Relaxed structures from a DFT study of Mg on Si's site in Si3N4 (P31c)

They can include metastable forms and reference structures, such as a clean host or a free molecule. Learned potentials proposed many of the starting structures, and made any amorphous part.

A periodic cell (MgN48Si35, charge -2), relaxed in HSE06:
84
Lattice="3.8763 -6.7139 5.6197 -7.7525 0 5.6197 -3.8763 -6.7139 -5.6197" pbc="T T T"
N -3.881 -6.72 -3.984
N -2.666 -8.852 -2.628
N -6.329 -6.7 -2.593
N -2.622 -4.619 -2.593
N -1.593 -11.135 -1.307
N -5.089 -9.291 -1.313
N -8.798 -6.425 -1.291
N -1.035 -6.407 -1.272
N -1.17 -2.617 -1.28
Si -3.55 -8.461 -1.172
N -3.866 -6.749 -1.173
N -5.532 -4.457 -1.243
Si -5.494 -6.176 -1.148
Si -2.57 -5.607 -1.147
Si -1.374 -9.993 0.002
Si -6.182 -9.59 -0.007
Si -8.005 -7.282 -0.012
Si -0.194 -7.247 0.022
Si -5.247 -3.251 -0.021
Si -2.328 -2.884 -0.01
N -2.693 -9.001 0.12
N -6.382 -6.765 0.199
N -2.701 -4.556 0.208
N -1.161 -10.834 1.544
N -5.581 -9.022 1.534
N -8.802 -7.01 1.518
N -0.872 -6.901 1.496
N -5.034 -3.969 1.546
N -1.693 -2.311 1.514
Si 0.307 -11.729 1.643
Si -10.321 -7.843 1.631
Si -5.542 -7.264 1.638
N -4.055 -6.562 1.646
Si -3.618 -4.98 1.643
Si -1.635 -0.578 1.637
Mg -2.577 -7.815 1.674
N -3.87 -11.204 2.516
N -7.757 -4.473 2.502
N 0.025 -4.436 2.555
Si -4.094 -12.877 2.81
Si -5.198 -10.137 2.816
Si -8.005 -6.162 2.82
Si -0.182 -6.141 2.784
Si -6.187 -3.808 2.804
Si 1.602 -3.819 2.825
Si -9.111 -3.445 2.81
Si -1.355 -3.434 2.805
Si -2.291 -10.544 2.857
N -6.486 -11.311 3.014
N -6.391 -6.716 3.036
N 1.465 -6.669 3.023
N -2.631 -4.585 3.014
N -6.557 -2.128 3.049
N -2.613 -8.957 3.216
N -1 -6.374 4.335
N -5.565 -4.415 4.324
Si -6.435 -12.294 4.444
N -5.06 -9.329 4.359
N -3.848 -6.726 4.447
Si -5.48 -6.161 4.406
Si 2.275 -6.132 4.443
Si -2.548 -5.592 4.424
Si -3.552 -8.448 4.475
Si -7.447 -1.706 4.46
N -7.763 -8.95 5.328
N -0.012 -8.93 5.284
N -3.896 -2.252 5.308
Si -6.203 -9.592 5.625
Si -0.22 -7.248 5.602
Si -5.231 -3.297 5.609
N -6.543 -11.293 5.838
N -6.264 -6.773 5.788
N 1.431 -6.735 5.824
N -2.67 -4.571 5.82
N -6.507 -2.129 5.83
N -2.658 -8.833 5.896
N -1.017 -7.023 7.149
N -5.03 -4.105 7.14
N -5.568 -9.028 7.162
Si -5.498 -7.287 7.248
Si -2.552 -7.833 7.281
N -3.861 -6.71 7.275
Si -3.548 -5.011 7.252
N -3.857 -6.722 10.089

A periodic cell (MgN48Si35, charge -1, net moment 1 μB), relaxed in HSE06:
84
Lattice="3.8763 -6.7139 5.6197 -7.7525 0 5.6197 -3.8763 -6.7139 -5.6197" pbc="T T T"
N -3.878 -6.719 -3.939
N -2.666 -8.844 -2.611
N -6.329 -6.705 -2.582
N -2.622 -4.628 -2.575
N -1.588 -11.134 -1.306
N -5.088 -9.288 -1.31
N -8.798 -6.421 -1.291
N -1.027 -6.404 -1.276
N -1.165 -2.617 -1.278
Si -3.546 -8.478 -1.151
N -5.538 -4.458 -1.246
Si -5.509 -6.169 -1.142
Si -2.554 -5.604 -1.13
N -3.871 -6.747 -1.05
Si -1.368 -10.001 0.005
Si -6.193 -9.604 -0.022
Si -8.021 -7.283 -0.012
Si -0.188 -7.249 0.018
Si -5.256 -3.241 -0.037
Si -2.324 -2.864 -0.015
N -2.694 -9.017 0.138
N -6.386 -6.765 0.208
N -2.698 -4.545 0.216
N -1.155 -10.84 1.545
N -5.587 -9.039 1.526
N -8.802 -7.013 1.524
N -0.863 -6.877 1.487
N -5.041 -3.978 1.533
N -1.694 -2.306 1.514
Si -10.322 -7.845 1.641
Si -5.603 -7.31 1.639
Si -3.601 -4.91 1.646
Si -1.634 -0.574 1.645
Si 0.312 -11.728 1.653
Mg -2.515 -7.847 1.682
N -4.044 -6.577 1.652
N -3.874 -11.216 2.513
N -7.761 -4.463 2.5
N 0.033 -4.43 2.557
Si -4.097 -12.888 2.809
Si -2.294 -10.561 2.845
Si -5.202 -10.155 2.815
Si -8.013 -6.148 2.811
Si -0.167 -6.134 2.782
Si -6.194 -3.8 2.799
Si 1.609 -3.813 2.83
Si -9.118 -3.441 2.813
Si -1.334 -3.419 2.801
N -6.489 -11.324 3.014
N -6.385 -6.702 3.026
N 1.475 -6.668 3.022
N -2.624 -4.57 3.009
N -6.559 -2.125 3.046
N -2.619 -8.975 3.213
N -3.862 -6.723 4.324
N -0.999 -6.373 4.329
N -5.57 -4.404 4.32
N -5.069 -9.337 4.351
Si -5.499 -6.141 4.406
Si 2.274 -6.129 4.447
Si -2.536 -5.591 4.407
Si -6.439 -12.297 4.453
Si -3.565 -8.464 4.46
Si -7.444 -1.702 4.462
N -7.763 -8.951 5.328
N -0.015 -8.929 5.284
N -3.899 -2.25 5.307
Si -6.205 -9.594 5.63
Si -0.217 -7.243 5.6
Si -5.237 -3.291 5.614
N -6.542 -11.294 5.846
N -6.256 -6.775 5.783
N 1.434 -6.737 5.83
N -2.681 -4.585 5.806
N -6.51 -2.125 5.836
N -2.666 -8.822 5.88
N -1.019 -7.029 7.145
N -5.028 -4.098 7.143
N -5.57 -9.029 7.164
Si -5.498 -7.292 7.245
N -3.861 -6.709 7.237
Si -3.552 -5.009 7.25
Si -2.553 -7.835 7.276
N -3.86 -6.723 10.092

A periodic cell (MgN48Si35, net moment 2 μB), relaxed in HSE06:
84
Lattice="3.8763 -6.7139 5.6197 -7.7525 0 5.6197 -3.8763 -6.7139 -5.6197" pbc="T T T"
N -3.88 -6.724 -3.94
N -2.676 -8.856 -2.62
N -6.328 -6.705 -2.58
N -2.623 -4.623 -2.582
N -1.608 -11.138 -1.314
N -5.081 -9.308 -1.312
N -8.798 -6.423 -1.287
N -1.035 -6.398 -1.27
N -1.167 -2.615 -1.274
Si -3.553 -8.478 -1.162
N -5.532 -4.456 -1.242
N -3.874 -6.75 -1.051
Si -5.514 -6.168 -1.139
Si -2.575 -5.595 -1.14
Si -0.147 -7.248 -0.058
Si -1.382 -10.023 0.012
Si -6.19 -9.603 -0.017
Si -8.02 -7.284 -0.011
Si -5.257 -3.236 -0.037
Si -2.322 -2.869 -0.012
N -2.681 -9.005 0.123
N -6.388 -6.76 0.213
N -2.686 -4.559 0.225
N -1.162 -10.85 1.544
N -5.579 -9.035 1.529
N -8.806 -7.013 1.526
N -0.856 -6.865 1.478
N -5.049 -3.966 1.536
N -1.695 -2.308 1.516
Si -10.324 -7.846 1.634
Si -5.617 -7.309 1.644
Si -3.618 -4.894 1.647
Si -1.636 -0.575 1.648
Si 0.309 -11.735 1.65
Mg -2.582 -7.853 1.665
N -4.059 -6.561 1.656
N -3.872 -11.21 2.516
N -7.762 -4.462 2.498
N 0.022 -4.444 2.519
Si -4.095 -12.883 2.816
Si -5.204 -10.158 2.816
Si -8.017 -6.139 2.802
Si -6.2 -3.79 2.802
Si 1.616 -3.813 2.811
Si -9.112 -3.438 2.821
Si -1.35 -3.419 2.796
Si -2.293 -10.566 2.852
Si -0.14 -6.114 2.853
N -6.496 -11.316 3.016
N -6.397 -6.709 3.037
N 1.469 -6.688 3.022
N -2.618 -4.591 3.003
N -6.561 -2.118 3.044
N -2.599 -8.966 3.203
N -3.857 -6.725 4.315
N -0.998 -6.383 4.338
N -5.563 -4.402 4.313
Si -6.434 -12.298 4.448
N -5.069 -9.33 4.351
Si -5.488 -6.133 4.396
Si -2.541 -5.588 4.417
Si -3.556 -8.463 4.457
Si 2.281 -6.14 4.454
Si -7.444 -1.703 4.462
N -0.01 -8.934 5.281
N -3.893 -2.25 5.307
N -7.762 -8.949 5.39
Si -6.179 -9.611 5.643
Si -0.214 -7.257 5.62
Si -5.232 -3.288 5.606
N -6.543 -11.298 5.845
N -6.25 -6.763 5.782
N 1.433 -6.739 5.83
N -2.675 -4.583 5.808
N -6.507 -2.126 5.833
N -2.661 -8.813 5.877
N -5.029 -4.106 7.132
N -5.561 -9.027 7.166
Si -5.479 -7.293 7.241
N -1.015 -7.024 7.153
N -3.858 -6.706 7.235
Si -3.547 -5.008 7.249
Si -2.547 -7.83 7.277
N -3.857 -6.721 10.092

A periodic cell (MgN48Si35, charge -2), relaxed in DD-RSH-CAM:
84
Lattice="3.8763 -6.7139 5.6197 -7.7525 0 5.6197 -3.8763 -6.7139 -5.6197" pbc="T T T"
N -3.882 -6.72 -3.989
N -2.675 -8.854 -2.639
N -6.327 -6.692 -2.6
N -2.618 -4.625 -2.6
N -1.596 -11.134 -1.305
N -5.09 -9.295 -1.31
N -8.796 -6.427 -1.287
N -1.034 -6.408 -1.268
N -1.173 -2.617 -1.276
Si -3.551 -8.461 -1.181
N -3.867 -6.748 -1.179
Si -5.494 -6.173 -1.152
Si -2.571 -5.608 -1.151
N -5.534 -4.454 -1.239
Si -1.373 -9.99 0.003
Si -6.183 -9.59 -0.002
Si -8.002 -7.282 -0.007
Si -0.191 -7.246 0.027
Si -5.245 -3.252 -0.013
Si -2.33 -2.885 -0.005
N -2.683 -8.99 0.106
N -6.378 -6.772 0.193
N -2.71 -4.555 0.201
N -1.166 -10.832 1.546
N -5.579 -9.023 1.538
N -8.8 -7.008 1.522
N -0.863 -6.898 1.5
N -1.692 -2.314 1.518
Si 0.303 -11.728 1.64
Si -10.321 -7.839 1.626
Si -5.54 -7.263 1.635
N -4.056 -6.562 1.642
Si -3.621 -4.981 1.64
N -5.04 -3.974 1.551
Si -1.634 -0.58 1.634
Mg -2.573 -7.814 1.671
N -3.872 -11.206 2.528
N -7.758 -4.472 2.516
N 0.025 -4.436 2.565
Si -4.093 -12.876 2.815
Si -5.199 -10.139 2.821
Si -8.004 -6.159 2.825
Si -0.178 -6.138 2.787
Si -6.19 -3.808 2.81
Si 1.599 -3.819 2.827
Si -9.11 -3.446 2.814
Si -1.354 -3.437 2.81
Si -2.296 -10.546 2.862
N -6.482 -11.319 3.007
N -6.387 -6.705 3.03
N 1.471 -6.661 3.016
N -2.625 -4.593 3.007
N -6.566 -2.13 3.041
N -2.627 -8.962 3.212
N -0.999 -6.38 4.337
N -5.563 -4.411 4.328
Si -6.435 -12.297 4.441
N -5.064 -9.33 4.363
N -3.849 -6.728 4.443
Si -5.478 -6.159 4.405
Si 2.276 -6.131 4.439
Si -2.547 -5.595 4.421
Si -3.555 -8.45 4.475
Si -7.449 -1.705 4.456
N -7.762 -8.948 5.34
N -0.011 -8.932 5.298
N -3.895 -2.251 5.321
Si -6.206 -9.592 5.63
Si -0.219 -7.251 5.606
Si -5.228 -3.293 5.614
N -6.554 -11.291 5.832
N -6.26 -6.78 5.784
N 1.434 -6.744 5.818
N -2.678 -4.57 5.813
N -6.5 -2.12 5.822
N -2.65 -8.827 5.89
N -5.032 -4.104 7.143
N -5.567 -9.03 7.165
Si -5.495 -7.288 7.245
N -1.016 -7.021 7.152
Si -3.55 -5.011 7.248
Si -2.551 -7.832 7.278
N -3.86 -6.71 7.27
N -3.858 -6.722 10.084

A periodic cell (MgN48Si35, charge -1, net moment 1 μB), relaxed in DD-RSH-CAM:
84
Lattice="3.8763 -6.7139 5.6197 -7.7525 0 5.6197 -3.8763 -6.7139 -5.6197" pbc="T T T"
N -3.881 -6.721 -3.949
N -2.682 -8.847 -2.621
N -6.324 -6.696 -2.59
N -2.616 -4.63 -2.588
N -1.593 -11.134 -1.304
N -5.088 -9.294 -1.307
N -8.796 -6.426 -1.284
N -1.028 -6.405 -1.272
N -1.17 -2.615 -1.274
Si -3.549 -8.473 -1.155
N -5.538 -4.456 -1.239
N -3.87 -6.744 -1.056
Si -5.506 -6.167 -1.147
Si -2.556 -5.603 -1.139
Si -1.365 -10 0.005
Si -6.192 -9.604 -0.017
Si -8.014 -7.285 -0.008
Si -0.183 -7.248 0.021
Si -5.255 -3.239 -0.03
Si -2.326 -2.864 -0.01
N -2.679 -9.003 0.122
N -6.378 -6.772 0.203
N -2.708 -4.545 0.208
N -1.161 -10.838 1.548
N -5.587 -9.039 1.534
N -8.799 -7.013 1.525
N -0.854 -6.876 1.488
N -5.051 -3.979 1.541
N -1.693 -2.309 1.518
Si 0.305 -11.73 1.648
Si -10.322 -7.842 1.637
Si -5.611 -7.313 1.638
N -4.042 -6.573 1.645
Si -3.603 -4.894 1.642
Si -1.635 -0.576 1.638
Mg -2.504 -7.852 1.681
N -3.875 -11.217 2.526
N -7.763 -4.466 2.514
N 0.031 -4.431 2.569
Si -4.097 -12.885 2.816
Si -5.202 -10.16 2.823
Si -8.014 -6.147 2.817
Si -0.166 -6.132 2.783
Si -6.202 -3.797 2.81
Si 1.605 -3.813 2.832
Si -9.115 -3.44 2.817
Si -1.336 -3.425 2.806
Si -2.299 -10.564 2.854
N -6.486 -11.329 3.006
N -6.38 -6.689 3.02
N 1.476 -6.658 3.015
N -2.622 -4.582 3.005
N -6.567 -2.123 3.038
N -2.634 -8.981 3.207
N -3.859 -6.724 4.318
N -0.996 -6.378 4.33
N -5.568 -4.404 4.323
Si -6.437 -12.298 4.446
N -5.069 -9.337 4.356
Si -5.493 -6.143 4.406
Si 2.278 -6.13 4.441
Si -2.536 -5.595 4.409
Si -3.564 -8.464 4.46
Si -7.446 -1.701 4.457
N -7.76 -8.95 5.344
N -0.014 -8.929 5.299
N -3.896 -2.251 5.322
Si -6.206 -9.598 5.631
Si -0.219 -7.246 5.606
Si -5.235 -3.289 5.617
N -6.553 -11.295 5.839
N -6.25 -6.785 5.777
N 1.436 -6.747 5.819
N -2.69 -4.582 5.801
N -6.5 -2.113 5.827
N -2.657 -8.814 5.876
N -5.031 -4.098 7.144
N -5.57 -9.032 7.164
Si -5.496 -7.293 7.245
N -1.016 -7.025 7.152
N -3.862 -6.71 7.235
Si -3.555 -5.012 7.246
Si -2.552 -7.829 7.272
N -3.858 -6.722 10.087

A periodic cell (MgN48Si35, net moment 2 μB), relaxed in DD-RSH-CAM:
84
Lattice="3.8763 -6.7139 5.6197 -7.7525 0 5.6197 -3.8763 -6.7139 -5.6197" pbc="T T T"
N -3.88 -6.725 -3.949
N -2.686 -8.854 -2.633
N -6.324 -6.694 -2.588
N -2.615 -4.63 -2.588
N -1.608 -11.139 -1.311
N -5.083 -9.309 -1.308
N -8.796 -6.424 -1.284
N -1.034 -6.4 -1.267
N -1.167 -2.616 -1.27
Si -3.553 -8.477 -1.171
N -5.534 -4.453 -1.24
N -3.876 -6.75 -1.062
Si -5.512 -6.164 -1.144
Si -2.577 -5.599 -1.144
Si -0.145 -7.261 -0.066
Si -1.379 -10.018 0.01
Si -6.191 -9.603 -0.013
Si -8.016 -7.285 -0.009
Si -5.255 -3.236 -0.032
Si -2.321 -2.869 -0.008
N -2.67 -8.993 0.105
N -6.382 -6.768 0.205
N -2.693 -4.559 0.219
N -1.162 -10.845 1.546
N -5.576 -9.036 1.534
N -8.8 -7.01 1.527
N -0.862 -6.867 1.482
N -5.051 -3.968 1.54
N -1.694 -2.31 1.519
Si 0.307 -11.737 1.649
Si -10.321 -7.841 1.629
Si -5.625 -7.311 1.64
N -4.062 -6.559 1.648
Si -3.616 -4.888 1.644
Si -1.634 -0.576 1.644
Mg -2.594 -7.865 1.66
N -3.872 -11.212 2.53
N -7.76 -4.463 2.516
N 0.022 -4.441 2.534
Si -4.095 -12.884 2.82
Si -5.204 -10.161 2.822
Si -8.014 -6.139 2.807
Si -6.199 -3.79 2.809
Si 1.612 -3.81 2.817
Si -9.11 -3.438 2.825
Si -1.348 -3.42 2.801
Si -2.295 -10.564 2.856
Si -0.136 -6.1 2.862
N -6.49 -11.325 3.011
N -6.39 -6.7 3.034
N 1.467 -6.682 3.015
N -2.612 -4.599 2.998
N -6.569 -2.121 3.038
N -2.61 -8.968 3.202
N -3.858 -6.725 4.317
N -0.996 -6.379 4.34
N -5.562 -4.403 4.319
Si -6.434 -12.3 4.446
N -5.067 -9.333 4.355
Si -5.487 -6.134 4.401
Si 2.28 -6.14 4.449
Si -2.544 -5.591 4.416
Si -3.556 -8.463 4.457
Si -7.444 -1.7 4.457
N -0.009 -8.935 5.298
N -3.891 -2.25 5.322
N -7.758 -8.953 5.397
Si -6.181 -9.613 5.643
Si -0.213 -7.257 5.621
Si -5.23 -3.285 5.611
N -6.553 -11.297 5.84
N -6.252 -6.776 5.78
N 1.436 -6.748 5.823
N -2.686 -4.582 5.803
N -6.498 -2.115 5.823
N -2.651 -8.805 5.872
N -5.032 -4.1 7.138
N -5.563 -9.03 7.168
Si -5.476 -7.296 7.24
N -1.014 -7.023 7.153
N -3.858 -6.704 7.235
Si -3.552 -5.007 7.248
Si -2.548 -7.829 7.275
N -3.859 -6.72 10.086
